Relaxed structures: MoO2

In MoO2, one O atom in 24 (site 1 of 2) was replaced by P or Se. All runs used one cell of 36 atoms, in which the atoms and the lattice relaxed.

P substituting for O (site 1 of 2) in MoO2 (R3m), 1 in 24, relaxed in r2SCAN+D3(BJ) (VASP):
36
Lattice="-4.2447 -4.0779 5.0835 -4.2447 4.0779 -5.0835 4.2447 -5.7255 -5.0969" pbc="T T T"
O -1.401 -2.469 -6.303
O -2.847 -0.06 -6.325
Mo -1.407 -5.716 -5.085
Mo 1.407 -5.716 -5.085
Mo -2.822 -3.274 -5.102
Mo 0 -3.272 -5.06
Mo -1.413 -0.829 -5.119
Mo -2.809 1.612 -5.121
O -2.814 -4.873 -3.889
O 0 -4.91 -3.859
O 2.814 -4.873 -3.889
O -4.245 -2.468 -3.895
O -1.42 -2.444 -3.88
O 1.42 -2.444 -3.88
O -2.807 -0.046 -3.91
P -4.245 2.431 -3.429
O -4.245 -4.089 -1.252
O 0 -6.554 -1.23
O -2.843 -6.547 -1.219
O -1.398 -4.138 -1.241
O -5.638 -1.575 -1.234
O -2.851 -1.575 -1.234
O 0 -1.625 -1.209
O -7.02 0.832 -1.212
O -4.245 0.835 -1.187
O -1.47 0.832 -1.212
Mo -4.245 -2.438 -0.054
Mo 0 -9.776 -0.03
Mo -1.422 -7.352 -0.018
Mo -2.832 -4.906 -0.036
Mo 0 -4.923 -0.022
Mo -1.436 -2.466 -0.037
O -4.245 -4.075 1.16
O -1.438 -4.124 1.174
O -5.618 -1.648 1.181
O -2.871 -1.648 1.181

P substituting for O (site 1 of 2) in MoO2 (R3m), 1 in 24, relaxed in rev-vdW-DF2 (VASP):
36
Lattice="-4.2563 -4.0892 5.1043 -4.2563 4.0892 -5.1043 4.2563 -5.7412 -5.1176" pbc="T T T"
O -2.854 -0.059 -6.353
O -1.403 -2.477 -6.331
Mo -1.411 -5.732 -5.106
Mo 1.411 -5.732 -5.106
Mo -2.83 -3.284 -5.123
Mo 0 -3.281 -5.08
Mo -1.417 -0.831 -5.14
Mo -2.816 1.616 -5.142
O -2.824 -4.89 -3.903
O 0 -4.923 -3.873
O 2.824 -4.89 -3.903
O -4.256 -2.476 -3.909
O -1.425 -2.451 -3.893
O 1.425 -2.451 -3.893
O -2.816 -0.043 -3.923
P -4.256 2.438 -3.429
O -4.256 -4.101 -1.258
O -2.853 -6.566 -1.227
O 0 -6.571 -1.237
O -1.402 -4.148 -1.248
O -5.654 -1.581 -1.242
O -2.859 -1.581 -1.242
O 0 -1.63 -1.214
O -7.04 0.834 -1.221
O -4.256 0.839 -1.195
O -1.473 0.834 -1.221
Mo -4.256 -2.445 -0.054
Mo 0 -9.802 -0.031
Mo -1.426 -7.373 -0.019
Mo -2.84 -4.92 -0.035
Mo 0 -4.935 -0.022
Mo -1.441 -2.473 -0.038
O -4.256 -4.086 1.168
O -1.44 -4.132 1.181
O -5.637 -1.652 1.188
O -2.876 -1.652 1.188

Se substituting for O (site 1 of 2) in MoO2 (R3m), 1 in 24, relaxed in r2SCAN+D3(BJ) (VASP):
36
Lattice="-4.2359 -4.0677 5.2489 -4.2359 4.0677 -5.2489 4.2359 -5.716 -5.2662" pbc="T T T"
O -1.405 -2.464 -6.484
O -2.835 -0.04 -6.502
Mo -1.406 -5.711 -5.263
Mo 1.406 -5.711 -5.263
Mo -2.819 -3.263 -5.275
Mo -1.408 -0.831 -5.291
Mo -2.79 1.6 -5.277
Mo 0 -3.271 -5.239
O -2.808 -4.857 -4.054
O 2.808 -4.857 -4.054
O -4.236 -2.456 -4.061
O -1.415 -2.443 -4.05
O 1.415 -2.443 -4.05
O -2.794 -0.05 -4.071
O 0 -4.908 -4.033
Se -4.236 2.425 -3.467
O -4.236 -4.084 -1.267
O -1.401 -4.108 -1.253
O -2.831 -6.531 -1.235
O 0 -6.532 -1.246
O -5.64 -1.589 -1.247
O -2.832 -1.589 -1.247
O 0 -1.621 -1.186
O -7.025 0.828 -1.224
O -4.236 0.82 -1.202
O -1.447 0.828 -1.224
Mo -4.236 -2.441 -0.061
Mo 0 -9.739 -0.025
Mo -1.417 -7.331 -0.026
Mo -2.828 -4.898 -0.042
Mo 0 -4.905 -0.032
Mo -1.446 -2.468 -0.029
O -4.236 -4.072 1.162
O -1.442 -4.118 1.177
O -5.6 -1.651 1.184
O -2.872 -1.651 1.184

Se substituting for O (site 1 of 2) in MoO2 (R3m), 1 in 24, relaxed in rev-vdW-DF2 (VASP):
36
Lattice="-4.2473 -4.0781 5.2727 -4.2473 4.0781 -5.2727 4.2473 -5.7321 -5.2913" pbc="T T T"
O -1.407 -2.472 -6.515
O -2.842 -0.04 -6.534
Mo -1.411 -5.727 -5.288
Mo 1.411 -5.727 -5.288
Mo -2.827 -3.273 -5.3
Mo 0 -3.281 -5.263
Mo -1.411 -0.833 -5.316
Mo -2.798 1.603 -5.303
O -2.817 -4.874 -4.072
O 0 -4.923 -4.051
O 2.817 -4.874 -4.072
O -4.247 -2.463 -4.079
O -1.42 -2.45 -4.067
O 1.42 -2.45 -4.067
O -2.803 -0.049 -4.089
Se -4.247 2.431 -3.474
O 0 -6.549 -1.255
O -4.247 -4.095 -1.275
O -1.405 -4.118 -1.262
O -5.655 -1.593 -1.255
O -2.84 -1.593 -1.255
O -2.841 -6.55 -1.243
O 0 -1.625 -1.193
O -7.044 0.83 -1.232
O -4.247 0.825 -1.209
O -1.451 0.83 -1.232
Mo -4.247 -2.448 -0.061
Mo 0 -9.766 -0.027
Mo -1.421 -7.351 -0.028
Mo -2.836 -4.911 -0.043
Mo 0 -4.918 -0.032
Mo -1.45 -2.475 -0.03
O -4.247 -4.082 1.17
O -1.444 -4.127 1.184
O -5.618 -1.655 1.191
O -2.877 -1.655 1.191
